Relaxed structures: In2O3

In In2O3, a fraction x of the In atoms was replaced by Al. Every composition used one cell of 20 atoms with 8 of these sites, and the atoms and the lattice relaxed.

Al2O3 (Pbcn), relaxed in PBE (VASP):
{"group": "Pbcn", "cell": {"a": 7.09, "b": 4.847, "c": 4.986}, "sites": [["Al", "8d", 0.1096, 0.2478, 0.5306], ["O", "4c", 0, 0.0494, 0.25], ["O", "8d", 0.154, 0.393, 0.898]]}
